Relaxed structures: Ag2CdSiS2Se2

Films of Ag2CdSiS2Se2 with (110) faces were cut to different thicknesses. Each has the bulk's composition, and bare surfaces. Indices refer to the conventional cell of the ordered crystal (Fmm2). On the tetragonal axes of the simpler crystal in which S and Se aren't told apart, (110) is of the type {100}. The in-plane lattice was held at the bulk's, and all atoms relaxed.

Ag2CdSiS2Se2 (Fmm2), relaxed in r2SCAN+rVV10:
{"group": "Fmm2", "cell": {"a": 7.897, "b": 8.133, "c": 11.734}, "sites": [["Ag", "8b", 0.25, 0.25, 0.0007], ["Cd", "4a", 0, 0, 0.2358], ["S", "8d", 0.2174, 0, 0.6244], ["Se", "8c", 0, 0.2217, 0.8524], ["Si", "4a", 0, 0, 0.7335]]}

The (110) surface of Ag2CdSiS2Se2 (Fmm2), 8.5 Å film, relaxed in HSE06:
24
Lattice="11.8921 0 0 0 5.7037 0 0 0 21.1849" pbc="T T F"
Se 7.882 2.203 5.899
S 10.9 3.749 6.519
Ag 7.256 0.234 7.165
Si 9.231 2.96 7.502
Ag 10.758 0.112 7.557
Cd 2.916 2.911 8.66
Se 7.653 4.198 8.861
S 10.157 1.775 9.112
Se 1.514 4.855 9.205
S 4.443 1.232 9.344
Si 3.07 0.162 10.592
Cd 8.758 0.162 10.592
Ag 6.058 3.014 10.592
Ag 11.826 3.014 10.592
S 4.443 4.797 11.841
Se 1.514 1.173 11.98
S 10.157 4.254 12.073
Se 7.653 1.83 12.324
Cd 2.916 3.117 12.525
Ag 10.758 0.213 13.628
Si 9.231 3.069 13.682
Ag 7.256 0.09 14.02
S 10.9 2.279 14.666
Se 7.882 3.825 15.286

The (110) surface of Ag2CdSiS2Se2 (Fmm2), 8.5 Å film, relaxed in PBEsol:
24
Lattice="11.5742 0 0 0 5.662 0 0 0 21.1849" pbc="T T F"
Se 7.621 2.12 6.011
S 10.586 3.792 6.536
Ag 7.074 0.307 7.472
Si 8.977 2.941 7.579
Ag 10.457 0.057 7.762
Cd 2.846 2.89 8.779
Se 7.383 4.111 8.994
Se 1.414 4.85 9.149
S 9.994 1.814 9.201
S 4.402 1.178 9.282
Si 3.002 0.161 10.592
Cd 8.571 0.161 10.592
Ag 0.186 2.992 10.592
Ag 5.604 2.992 10.592
S 4.402 4.806 11.903
Se 1.414 1.134 12.035
S 9.994 4.171 11.984
Se 7.383 1.873 12.191
Cd 2.846 3.094 12.406
Ag 10.457 0.266 13.423
Si 8.977 3.043 13.606
Ag 7.074 0.016 13.713
S 10.586 2.192 14.649
Se 7.621 3.864 15.174

The (110) surface of Ag2CdSiS2Se2 (Fmm2), 8.5 Å film, relaxed in r2SCAN:
24
Lattice="11.8093 0 0 0 5.6961 0 0 0 21.1849" pbc="T T F"
Se 7.828 2.164 5.918
S 10.827 3.761 6.518
Ag 7.225 0.275 7.297
Si 9.175 2.945 7.511
Ag 10.687 0.054 7.687
Cd 2.873 2.888 8.68
Se 7.568 4.153 8.898
S 10.111 1.789 9.149
Se 1.49 4.862 9.19
S 4.439 1.213 9.314
Si 3.068 0.162 10.592
Cd 8.672 0.162 10.592
Ag 0.022 3.01 10.592
Ag 5.89 3.01 10.592
S 4.439 4.807 11.871
Se 1.49 1.159 11.994
S 10.111 4.231 12.036
Se 7.568 1.868 12.287
Cd 2.873 3.133 12.505
Ag 10.687 0.271 13.498
Si 9.175 3.076 13.674
Ag 7.225 0.05 13.888
S 10.827 2.259 14.667
Se 7.828 3.857 15.267

The (110) surface of Ag2CdSiS2Se2 (Fmm2), 11.3 Å film, relaxed in HSE06:
32
Lattice="11.8921 0 0 0 5.7037 0 0 0 24.0148" pbc="T T F"
Se 7.69 2.197 5.958
S 10.689 3.854 6.374
Ag 7.104 0.246 7.28
Si 9.128 3.002 7.441
Ag 10.841 0.12 7.583
Se 7.649 4.191 8.932
S 10.197 1.864 9.032
Cd 3.149 2.866 9.075
Se 1.736 4.889 9.118
S 4.653 1.052 9.408
Ag 11.789 3.361 10.285
Cd 8.876 0.221 10.435
Ag 6.032 2.947 10.597
Si 3.198 0.104 10.672
Se 1.742 1.555 11.679
S 4.352 4.487 11.873
S 10.298 4.475 12.141
Se 7.688 1.703 12.336
Si 9.144 3.154 13.343
Ag 0.086 0.311 13.418
Cd 2.93 3.037 13.58
Ag 5.843 5.601 13.73
S 10.599 2.206 14.607
Cd 9.095 0.392 14.94
Se 7.682 4.072 14.897
S 4.251 1.394 14.982
Se 1.703 4.771 15.082
Ag 4.895 3.138 16.431
Si 3.182 0.256 16.574
Ag 1.158 3.012 16.734
S 4.743 5.108 17.641
Se 1.744 1.061 18.057

The (110) surface of Ag2CdSiS2Se2 (Fmm2), 11.3 Å film, relaxed in PBEsol:
32
Lattice="11.5742 0 0 0 5.662 0 0 0 24.0148" pbc="T T F"
Se 7.469 2.055 6.054
S 10.427 3.84 6.42
Si 8.9 2.932 7.5
Ag 6.87 0.329 7.617
Ag 10.576 5.66 7.807
Se 7.398 4.067 9.026
S 10.003 1.834 9.111
Se 1.611 4.878 9.119
Cd 3.045 2.862 9.184
S 4.572 1.028 9.357
Cd 8.658 0.169 10.434
Ag 11.564 3.263 10.376
Ag 5.738 2.875 10.633
Si 3.113 0.108 10.667
Se 1.669 1.568 11.727
S 4.301 4.481 11.904
S 10.088 4.416 12.111
Se 7.456 1.666 12.288
Si 8.9 3.126 13.348
Ag 11.525 0.359 13.382
Cd 2.871 3.065 13.581
Ag 5.777 5.633 13.639
S 10.359 2.207 14.658
Cd 8.833 0.372 14.831
S 4.215 1.4 14.904
Se 7.398 4.018 14.896
Se 1.611 4.829 14.989
Ag 4.789 3.236 16.208
Ag 1.083 2.906 16.398
Si 3.113 0.302 16.515
S 4.64 5.057 17.595
Se 1.682 1.179 17.961

The (110) surface of Ag2CdSiS2Se2 (Fmm2), 11.3 Å film, relaxed in r2SCAN:
32
Lattice="11.8093 0 0 0 5.6961 0 0 0 24.0148" pbc="T T F"
Se 7.684 2.124 5.989
S 10.628 3.858 6.53
Ag 7.014 0.287 7.421
Si 9.042 2.956 7.524
Ag 10.746 0.034 7.888
Se 7.482 4.126 8.975
Se 1.863 4.886 9.007
Cd 3.319 2.886 9.13
S 10.052 1.863 9.182
S 4.774 1.021 9.476
Ag 11.627 3.635 10.033
Cd 8.632 0.213 10.498
Si 3.228 0.114 10.659
Ag 5.993 2.948 10.798
Se 1.694 1.589 11.511
S 4.287 4.475 11.935
S 10.192 4.475 12.08
Se 7.599 1.665 12.504
Ag 0.088 0.306 13.217
Si 9.132 3.14 13.356
Cd 2.727 3.041 13.517
Ag 5.723 5.315 13.982
S 10.679 2.233 14.539
S 4.148 1.39 14.833
Cd 9.223 0.368 14.885
Se 7.767 4.064 15.008
Se 1.578 4.824 15.04
Ag 4.841 3.219 16.127
Si 3.138 0.297 16.491
Ag 1.11 2.966 16.594
S 4.723 5.092 17.485
Se 1.779 1.13 18.026

The (110) surface of Ag2CdSiS2Se2 (Fmm2), 14.1 Å film, relaxed in HSE06:
40
Lattice="11.8921 0 0 0 5.7037 0 0 0 26.8447" pbc="T T F"
Se 7.772 2.245 5.92
S 10.843 3.761 6.418
Ag 7.251 0.25 7.194
Si 9.213 2.976 7.446
Ag 10.837 0.107 7.501
Cd 3.033 2.929 8.947
Se 7.742 4.23 8.886
S 10.209 1.783 9.036
Se 1.614 4.934 9.153
S 4.538 1.136 9.342
Ag 11.834 3.179 10.34
Ag 6.017 3.011 10.432
Cd 8.956 0.133 10.56
Si 3.13 0.16 10.636
Se 1.7 1.527 11.786
S 4.375 4.582 11.798
Se 7.647 1.811 12.179
S 10.349 4.288 12.176
Ag 5.891 0.244 13.422
Ag 11.816 0.244 13.422
Cd 3.048 3.096 13.422
Si 9.078 3.096 13.422
S 10.349 1.904 14.668
Se 7.647 4.38 14.665
S 4.375 1.609 15.046
Se 1.7 4.664 15.059
Si 3.13 0.327 16.209
Cd 8.956 0.354 16.284
Ag 6.017 3.18 16.412
Ag 11.834 3.012 16.505
S 4.538 5.055 17.503
Se 1.614 1.257 17.692
S 10.209 4.408 17.808
Cd 3.033 3.262 17.898
Se 7.742 1.961 17.958
Ag 10.837 0.38 19.343
Si 9.213 3.215 19.399
Ag 7.251 0.238 19.651
S 10.843 2.43 20.426
Se 7.772 3.946 20.925

The (110) surface of Ag2CdSiS2Se2 (Fmm2), 14.1 Å film, relaxed in PBEsol:
40
Lattice="11.5742 0 0 0 5.662 0 0 0 26.8447" pbc="T T F"
Se 7.406 2.174 6.073
S 10.473 3.774 6.445
Si 8.904 2.934 7.532
Ag 6.978 0.336 7.551
Ag 10.534 5.644 7.769
Cd 3.096 2.938 9.047
S 9.983 1.782 9.124
Se 7.473 4.152 9.051
Se 1.567 4.881 9.097
S 4.539 1.062 9.327
Ag 0.044 3.162 10.347
Ag 5.722 2.95 10.531
Si 3.069 0.145 10.625
Cd 8.764 0.112 10.627
Se 1.618 1.51 11.783
S 4.3 4.543 11.86
Se 7.43 1.786 12.186
S 10.181 4.244 12.168
Ag 5.726 0.242 13.422
Ag 11.52 0.242 13.422
Cd 2.93 3.073 13.422
Si 8.877 3.073 13.422
S 10.181 1.901 14.677
Se 7.43 4.36 14.658
S 4.3 1.603 14.984
Se 1.618 4.636 15.061
Si 3.069 0.339 16.22
Cd 8.764 0.372 16.218
Ag 5.722 3.196 16.314
Ag 0.044 2.984 16.498
S 4.539 5.084 17.518
Se 1.567 1.265 17.748
S 9.983 4.364 17.72
Se 7.473 1.994 17.794
Cd 3.096 3.208 17.797
Ag 10.534 0.502 19.076
Ag 6.978 0.148 19.294
Si 8.904 3.212 19.312
S 10.473 2.372 20.399
Se 7.406 3.972 20.772

The (110) surface of Ag2CdSiS2Se2 (Fmm2), 14.1 Å film, relaxed in r2SCAN:
40
Lattice="11.8093 0 0 0 5.6961 0 0 0 26.8447" pbc="T T F"
Se 7.615 2.205 5.973
S 10.682 3.77 6.414
Ag 7.163 0.278 7.358
Si 9.089 2.941 7.463
Ag 10.761 0.001 7.694
Cd 3.245 2.98 8.972
Se 7.638 4.182 8.961
S 10.125 1.786 9.073
Se 1.692 4.907 9.065
S 4.628 1.082 9.388
Ag 11.737 3.309 10.22
Cd 8.901 0.105 10.594
Si 3.126 0.169 10.627
Ag 5.909 3.046 10.56
Se 1.635 1.539 11.699
S 4.302 4.576 11.866
Se 7.608 1.803 12.198
S 10.337 4.282 12.181
Ag 5.844 0.243 13.422
Ag 11.802 0.243 13.422
Cd 2.887 3.091 13.422
Si 9.055 3.091 13.422
Se 7.608 4.379 14.647
S 10.337 1.901 14.664
S 4.302 1.607 14.979
Se 1.635 4.643 15.145
Si 3.126 0.317 16.218
Cd 8.901 0.382 16.251
Ag 5.909 3.136 16.285
Ag 11.737 2.874 16.625
S 4.628 5.1 17.457
Se 1.692 1.276 17.779
S 10.125 4.397 17.772
Se 7.638 2 17.883
Cd 3.245 3.203 17.872
Ag 10.761 0.486 19.151
Si 9.089 3.242 19.382
Ag 7.163 0.209 19.487
S 10.682 2.413 20.431
Se 7.615 3.977 20.872

The (110) surface of Ag2CdSiS2Se2 (Fmm2), 14.1 Å film, relaxed in r2SCAN+rVV10:
40
Lattice="11.7336 0 0 0 5.6682 0 0 0 26.8447" pbc="T T F"
Se 7.398 2.191 6.098
S 10.476 3.765 6.469
Ag 6.993 0.281 7.52
Si 8.924 2.903 7.548
Ag 10.679 5.607 7.861
Se 1.87 4.883 8.949
Cd 3.591 3.078 8.991
S 10.024 1.785 9.14
Se 7.521 4.142 9.082
S 4.754 1.072 9.575
Ag 11.68 3.457 9.981
Si 3.111 0.205 10.646
Cd 8.883 0.058 10.662
Ag 5.896 3.132 10.863
Se 1.511 1.547 11.575
S 4.14 4.547 11.982
S 10.387 4.226 12.155
Se 7.628 1.754 12.274
Ag 0.065 0.242 13.422
Ag 5.767 0.242 13.422
Cd 2.581 3.076 13.422
Si 9.097 3.076 13.422
Se 7.628 4.399 14.571
S 10.387 1.927 14.69
S 4.14 1.606 14.863
Se 1.511 4.606 15.27
Ag 5.896 3.021 15.981
Si 3.111 0.279 16.199
Cd 8.883 0.426 16.183
Ag 11.68 2.696 16.863
S 4.754 5.081 17.27
S 10.024 4.367 17.705
Se 7.521 2.011 17.763
Se 1.87 1.269 17.896
Cd 3.591 3.074 17.854
Ag 10.679 0.546 18.984
Ag 6.993 0.203 19.325
Si 8.924 3.25 19.297
S 10.476 2.388 20.376
Se 7.398 3.962 20.747
